Relaxed structures: YMnCo

One point defect at a time was put into YMnCo: Co vacancy; Y vacancy. The perfect cell has 36 atoms. Its lattice was held, and the atoms relaxed.

YMnCo (Imma), spin-polarized, relaxed in PBEsol:
{"group": "Imma", "cell": {"a": 5.066, "b": 5.198, "c": 6.92}, "sites": [["Co", "4b", 0, 0, 0.5], ["Mn", "4c", 0.25, 0.25, 0.25], ["Y", "4e", 0, 0.25, 0.872]]}

A neutral Co vacancy in YMnCo (Imma), 36-atom cell, spin-polarized, relaxed in PBEsol:
{"group": "C2/m", "cell": {"a": 8.655, "b": 15.197, "c": 8.655, "beta": 106.17}, "sites": [["Co", "2c", 0, 0, 0.5], ["Co", "4g", 0, 0.1657, 0], ["Co", "4h", 0, 0.3335, 0.5], ["Co", "4i", 0.2478, 0, 0.7395], ["Co", "8j", 0.2496, 0.333, 0.7531], ["Mn", "8j", 0.0006, 0.2493, 0.7511], ["Mn", "8j", 0.0007, 0.0834, 0.2479], ["Mn", "8j", 0.0064, 0.4157, 0.2624], ["Y", "4i", 0.192, 0, 0.0571], ["Y", "4i", 0.192, 0.5, 0.5671], ["Y", "8j", 0.1871, 0.1674, 0.5589], ["Y", "8j", 0.1893, 0.3325, 0.0632]]}

A neutral Y vacancy in YMnCo (Imma), 36-atom cell, spin-polarized, relaxed in PBEsol:
35
Lattice="5.1985 0 6.9198 5.1985 0 -6.9198 2.5992 7.5985 3.4599" pbc="T T T"
Co 6.566 3.939 -5.089
Mn 5.196 2.608 -3.513
Y 7.865 3.867 -2.659
Co 3.937 1.266 -1.785
Co 6.455 1.266 -1.797
Co 6.448 6.244 -1.653
Co 9.165 6.192 -1.629
Y 5.198 3.81 -0.871
Mn 7.688 0.01 -0.085
Mn 7.688 2.523 -0.085
Mn 7.795 7.523 -0.053
Mn 2.707 2.54 -0.04
Mn 7.812 5.002 0.01
Y 10.464 6.264 0.801
Y 5.193 1.266 0.879
Y 5.131 6.341 0.868
Co 3.906 3.827 1.743
Co 6.484 3.787 1.726
Co 9.048 3.888 1.807
Y 2.338 1.266 2.429
Y 8.048 1.266 2.401
Y 7.797 6.321 2.589
Y 2.595 6.927 2.995
Mn 5.307 7.591 3.42
Mn 5.196 0.022 3.452
Mn 5.196 2.51 3.452
Mn 5.202 5.052 3.535
Mn 10.412 5.129 3.469
Y 7.731 3.79 4.328
Co 3.772 1.266 5.003
Co 6.612 1.266 5.032
Co 6.505 6.305 5.203
Co 9.083 6.344 5.186
Y 5.194 3.204 6.455
Mn 7.802 5.08 6.994
